Magnetic moments of Ba3CoSi2O8 (P-3m1)

The starting structure is that of Ba3CdSi2O8 (P-3m1), with Cd replaced by Co.

Method
VASP relaxed the atoms and the lattice in PBE+U, with PBE PAW potentials (O, Si, Co, Ba_sv_GW), a 520 eV cutoff, Gaussian smearing of 0.05 eV, U = 3.32 eV on Co d and 5×5×5 k-points along the computed cell's own vectors. r2SCAN was run once at that geometry, with no U, from the same starting spins. The spins are collinear and spin–orbit coupling is left out, so no moment has an orbital part. An atom's moment is the part within a sphere round it, so the atoms' moments needn't add up to the cell's. In a test, such moments on V to Ni lay typically 0.2 to 0.4 μB from measured ordered moments. In a test, a search of spin orders like the one below ended with antiparallel spins for three in four known antiferromagnets, and with parallel ones for seven in eight ferromagnets.

Computing times, on virtual CPUs of a shared server
Method | k-points | Work | Runs | Total CPU time
PBE+U (VASP) | 5×5×5 | 1 cell of 28 atoms, relaxed | 8 | 16 h
r2SCAN (VASP) | 5×5×5 | 1 cell of 28 atoms, fixed geometry | 1 | 6 h
A total includes any relaxation, mostly from another method's geometry, and further runs for band edges, spin states, other properties or references, whose cells and meshes can differ.

The PBE+U formation energy is against the pure elements, each relaxed by the same method but with no U on Co. It includes the fitted corrections of Wang et al. (2021) that the Materials Project uses: −0.687 eV for each O and −1.638 eV for each Co. In a test on known compounds, such values lay typically 0.05 eV per atom from measured enthalpies, and over 0.18 in one case of ten. It doesn't show whether the crystal is stable against other compounds.

Results
Net spin moment of the 28-atom cell: PBE+U gives 0.00 μB, r2SCAN gives 0.00 μB
Formation energy: PBE+U gives −3.078 eV/atom
Volume: PBE+U gives 14.56 Å³ per atom

In PBE+U the state given has antiparallel spins that cancel, and a gap at the computed k-points. Its spins started with sizes of 4 μB on Co. The cell was doubled to hold this order. The crystal was first relaxed from a start with parallel spins, and two other patterns of signs were then tried at that geometry. The lower lay 1 meV per atom of Co below the first state, so it was relaxed in its turn and is the one given. The first had parallel spins, with a net moment of 6.00 μB for this cell. So small a difference leaves the true order open. The relaxation kept the symmetry of the atoms and their starting spins. Any distortions of under 0.02 Å were then averaged out.

Structure
The crystal is trigonal (P-3m1). Its 28-atom cell in fractional coordinates:
a, b, c = 5.665, 9.268, 9.268 Å; α, β, γ = 104.65°, 107.79°, 107.79°
O 0.6667 0.6594 0.6739
O 0.3333 0.3406 0.3261
O 0.8247 0.4282 0.7471
O 0.1753 0.5718 0.2529
O 0.8247 0.6652 0.9842
O 0.1753 0.3348 0.0158
O 0.3506 0.4282 0.7471
O 0.6494 0.5718 0.2529
O 0.6667 0.1594 0.1739
O 0.3333 0.8406 0.8261
O 0.8247 0.9282 0.2471
O 0.1753 0.0718 0.7529
O 0.8247 0.1652 0.4842
O 0.1753 0.8348 0.5158
O 0.3506 0.9282 0.2471
O 0.6494 0.0718 0.7529
Si 0.6667 0.5493 0.784
Si 0.3333 0.4507 0.216
Si 0.6667 0.0493 0.284
Si 0.3333 0.9507 0.716
Co 0 0.75 0.25
Co 0 0.25 0.75
Ba 0.6667 0.3313 0.002
Ba 0.3333 0.6687 0.998
Ba 0 0 0
Ba 0.6667 0.8313 0.502
Ba 0.3333 0.1687 0.498
Ba 0 0.5 0.5

Spin moments in μB, in the same order of atoms:
PBE+U: 0.00 0.00 −0.03 0.03 0.02 −0.02 −0.03 0.03 0.00 0.00 0.03 −0.03 −0.02 0.02 0.03 −0.03 0.00 0.00 0.00 0.00 2.76 −2.76 0.00 0.00 0.00 0.00 0.00 0.00
r2SCAN: 0.00 0.00 −0.03 0.03 0.03 −0.03 −0.03 0.03 0.00 0.00 0.03 −0.03 −0.03 0.03 0.03 −0.03 0.00 0.00 0.00 0.00 2.73 −2.73 0.00 0.00 0.00 0.00 0.00 0.00